Relaxed structures: CaAl2

One point defect at a time was put into CaAl2: Al vacancy; Ca vacancy; N interstitial. The perfect cell has 24 atoms. Its lattice was held, and the atoms relaxed.

A neutral Al vacancy in CaAl2 (Fd-3m), 24-atom cell, relaxed in r2SCAN (VASP):
{"group": "R-3m", "cell": {"a": 11.286, "c": 13.822}, "sites": [["Al", "9e", 0, 0.5, 0], ["Al", "18g", 0, 0.2508, 0.5], ["Al", "18h", 0.0823, 0.1646, 0.1714], ["Ca", "6c", 0, 0, 0.3794], ["Ca", "18h", 0.0009, 0.5005, 0.3757]]}

A neutral Ca vacancy in CaAl2 (Fd-3m), 24-atom cell, relaxed in PBEsol (VASP):
{"group": "P-43m", "cell": {"a": 7.943}, "sites": [["Al", "4e", 0.1243, 0.1243, 0.1243], ["Al", "12i", 0.1208, 0.3726, 0.3726], ["Ca", "3d", 0, 0, 0.5], ["Ca", "4e", 0.2643, 0.2643, 0.7357]]}

A neutral N interstitial in CaAl2 (Fd-3m), 24-atom cell, relaxed in r2SCAN (VASP):
{"group": "R3m", "cell": {"a": 11.286, "c": 13.822}, "sites": [["Al", "3a", 0, 0, 0.37], ["Al", "9b", 0.0856, 0.1712, 0.5369], ["Al", "9b", 0.1657, 0.0829, 0.2078], ["Al", "9b", 0.1693, 0.3386, 0.7113], ["Al", "18c", 0.0796, 0.4124, 0.5444], ["Ca", "3a", 0, 0, 0.0013], ["Ca", "3a", 0, 0, 0.765], ["Ca", "9b", 0.0026, 0.5013, 0.748], ["Ca", "9b", 0.1669, 0.3338, 0.3361], ["N", "3a", 0, 0, 0.6021]]}

A neutral N interstitial in CaAl2 (Fd-3m), 24-atom cell, relaxed in PBEsol (VASP):
{"group": "R3m", "cell": {"a": 11.234, "c": 13.758}, "sites": [["Al", "3a", 0, 0, 0.3706], ["Al", "9b", 0.0859, 0.1718, 0.5363], ["Al", "9b", 0.1656, 0.0828, 0.208], ["Al", "9b", 0.1691, 0.3383, 0.7111], ["Al", "18c", 0.0799, 0.4131, 0.5444], ["Ca", "3a", 0, 0, 0.0016], ["Ca", "3a", 0, 0, 0.7653], ["Ca", "9b", 0.0023, 0.5011, 0.7481], ["Ca", "9b", 0.1674, 0.3348, 0.3357], ["N", "3a", 0, 0, 0.6035]]}
